Relaxed structures: Na2ZnO2

In Na2ZnO2, every Na atom was replaced by K, Rb or Cs. Each began in the structure of Na2ZnO2, and the atoms and the lattice relaxed within its symmetry.

Na2ZnO2 (I4/mmm), relaxed in PBEsol (VASP):
{"group": "I4/mmm", "cell": {"a": 3.384, "c": 12.496}, "sites": [["Na", "4e", 0, 0, 0.3275], ["O", "4e", 0, 0, 0.1404], ["Zn", "2a", 0, 0, 0]]}

Na2ZnO2 (I4/mmm), relaxed in LDA (GPAW):
{"group": "I4/mmm", "cell": {"a": 3.305, "c": 12.262}, "sites": [["Na", "4e", 0, 0, 0.3268], ["O", "4e", 0, 0, 0.1402], ["Zn", "2a", 0, 0, 0]]}

Na2ZnO2 (I4/mmm), relaxed in OFR2 (VASP):
{"group": "I4/mmm", "cell": {"a": 3.358, "c": 12.432}, "sites": [["Na", "4e", 0, 0, 0.3278], ["O", "4e", 0, 0, 0.1412], ["Zn", "2a", 0, 0, 0]]}

Na2ZnO2 (I4/mmm), relaxed in PBEsol+D3(BJ) (SIESTA):
{"group": "I4/mmm", "cell": {"a": 3.292, "c": 12.434}, "sites": [["Na", "4e", 0, 0, 0.3282], ["O", "4e", 0, 0, 0.1412], ["Zn", "2a", 0, 0, 0]]}

K2ZnO2 (I4/mmm), relaxed in PBEsol (VASP):
{"group": "I4/mmm", "cell": {"a": 3.882, "c": 13.169}, "sites": [["K", "4e", 0, 0, 0.3341], ["O", "4e", 0, 0, 0.1329], ["Zn", "2a", 0, 0, 0]]}

K2ZnO2 (I4/mmm), relaxed in LDA (GPAW):
{"group": "I4/mmm", "cell": {"a": 3.771, "c": 12.918}, "sites": [["K", "4e", 0, 0, 0.3329], ["O", "4e", 0, 0, 0.1328], ["Zn", "2a", 0, 0, 0]]}

K2ZnO2 (I4/mmm), relaxed in OFR2 (VASP):
{"group": "I4/mmm", "cell": {"a": 3.862, "c": 13.142}, "sites": [["K", "4e", 0, 0, 0.3342], ["O", "4e", 0, 0, 0.1332], ["Zn", "2a", 0, 0, 0]]}

K2ZnO2 (I4/mmm), relaxed in PBEsol+D3(BJ) (SIESTA):
{"group": "I4/mmm", "cell": {"a": 3.743, "c": 13.082}, "sites": [["K", "4e", 0, 0, 0.3334], ["O", "4e", 0, 0, 0.1339], ["Zn", "2a", 0, 0, 0]]}

Rb2ZnO2 (I4/mmm), relaxed in PBEsol (VASP):
{"group": "I4/mmm", "cell": {"a": 4.107, "c": 13.438}, "sites": [["O", "4e", 0, 0, 0.1302], ["Rb", "4e", 0, 0, 0.3366], ["Zn", "2a", 0, 0, 0]]}

Rb2ZnO2 (I4/mmm), relaxed in LDA (GPAW):
{"group": "I4/mmm", "cell": {"a": 3.996, "c": 13.225}, "sites": [["O", "4e", 0, 0, 0.1296], ["Rb", "4e", 0, 0, 0.3355], ["Zn", "2a", 0, 0, 0]]}

Rb2ZnO2 (I4/mmm), relaxed in OFR2 (VASP):
{"group": "I4/mmm", "cell": {"a": 4.094, "c": 13.42}, "sites": [["O", "4e", 0, 0, 0.1304], ["Rb", "4e", 0, 0, 0.3368], ["Zn", "2a", 0, 0, 0]]}

Rb2ZnO2 (I4/mmm), relaxed in PBEsol+D3(BJ) (SIESTA):
{"group": "I4/mmm", "cell": {"a": 3.964, "c": 13.314}, "sites": [["O", "4e", 0, 0, 0.1315], ["Rb", "4e", 0, 0, 0.337], ["Zn", "2a", 0, 0, 0]]}

Cs2ZnO2 (I4/mmm), relaxed in PBEsol (VASP):
{"group": "I4/mmm", "cell": {"a": 4.365, "c": 13.707}, "sites": [["Cs", "4e", 0, 0, 0.3391], ["O", "4e", 0, 0, 0.1276], ["Zn", "2a", 0, 0, 0]]}

Cs2ZnO2 (I4/mmm), relaxed in LDA (GPAW):
{"group": "I4/mmm", "cell": {"a": 4.249, "c": 13.54}, "sites": [["Cs", "4e", 0, 0, 0.3379], ["O", "4e", 0, 0, 0.1265], ["Zn", "2a", 0, 0, 0]]}

Cs2ZnO2 (I4/mmm), relaxed in OFR2 (VASP):
{"group": "I4/mmm", "cell": {"a": 4.346, "c": 13.734}, "sites": [["Cs", "4e", 0, 0, 0.3392], ["O", "4e", 0, 0, 0.1273], ["Zn", "2a", 0, 0, 0]]}

Cs2ZnO2 (I4/mmm), relaxed in PBEsol+D3(BJ) (SIESTA):
{"group": "I4/mmm", "cell": {"a": 4.208, "c": 13.497}, "sites": [["Cs", "4e", 0, 0, 0.3416], ["O", "4e", 0, 0, 0.1296], ["Zn", "2a", 0, 0, 0]]}
